Relaxed structures: GeSi5N8

One point defect at a time was put into GeSi5N8: N vacancy (next to 1 Ge and 2 Si); Si vacancy (site 1 of 2); Si vacancy (site 2 of 2). The perfect cell has 28 atoms. Its lattice was held, and the atoms relaxed.

A neutral N vacancy (next to 1 Ge and 2 Si) in GeSi5N8 (I-4), 28-atom cell, spin-polarized, relaxed in PBE (VASP):
27
Lattice="-6.536 0 0 0 -6.536 0 0 0 6.5845" pbc="T T T"
Ge -6.244 -6.458 0.161
N -5.12 -3.431 0.634
N -1.449 -3.058 0.63
Si -4.108 -4.862 0.701
Si -2.435 -1.601 0.802
N -1.402 -0.221 1.051
Si -0.029 -3.276 1.649
N -3.108 -4.806 2.156
N -3.493 -1.777 2.199
Si -1.657 -5.78 2.443
Si -4.967 -0.879 2.502
N -0.199 -4.758 2.611
N -6.358 -1.917 2.752
Ge -3.276 -3.289 3.268
N -4.723 -6.331 3.894
N -1.856 -0.213 3.908
Si -5.76 -4.91 4.104
Si -0.813 -1.615 4.175
N -4.75 -3.502 4.366
N -1.808 -3.038 4.381
Si -3.281 -6.524 4.918
N -0.225 -5.055 5.507
N -6.296 -1.433 5.556
Si -1.612 -4.076 5.772
Si -4.922 -2.45 5.764
N -3.044 -5.095 5.921
N -3.52 -1.374 5.996

A neutral Si vacancy (site 1 of 2) in GeSi5N8 (I-4), 28-atom cell, spin-polarized, relaxed in PBE (VASP):
{"group": "P-4", "cell": {"a": 6.536, "c": 6.585}, "sites": [["Ge", "2g", 0, 0.5, 0.2446], ["N", "4h", 0.0436, 0.2094, 0.6528], ["N", "4h", 0.046, 0.2725, 0.0836], ["N", "4h", 0.2343, 0.5232, 0.4024], ["N", "4h", 0.2464, 0.525, 0.8396], ["Si", "1b", 0, 0, 0.5], ["Si", "4h", 0.1094, 0.7444, 0.8678], ["Si", "4h", 0.2515, 0.3772, 0.6263]]}

A neutral Si vacancy (site 2 of 2) in GeSi5N8 (I-4), 28-atom cell, spin-polarized, relaxed in PBE (VASP):
27
Lattice="-6.536 0 0 0 -6.536 0 0 0 6.5845" pbc="T T T"
Ge -6.507 -6.519 0.013
N -5.158 -3.295 0.669
N -1.499 -3.085 0.687
Si -2.511 -1.629 0.803
N -5.032 -6.414 1.048
N -1.529 -0.193 1.015
Si -0.013 -3.263 1.657
N -3.532 -1.845 2.205
N -3.063 -4.83 2.344
Si -1.635 -5.764 2.48
Si -4.935 -0.836 2.462
N -0.168 -4.758 2.634
N -6.333 -1.88 2.723
Ge -3.236 -3.321 3.309
N -4.679 -6.315 3.873
N -1.833 -0.276 3.873
Si -5.716 -4.902 4.108
Si -0.794 -1.636 4.115
N -4.713 -3.507 4.415
N -1.775 -3.004 4.406
Si -3.244 -6.51 4.899
N -6.298 -1.42 5.463
N -0.163 -4.986 5.562
N -3.009 -5.071 5.778
Si -1.64 -4.052 5.782
Si -4.923 -2.437 5.802
N -3.507 -1.388 5.957
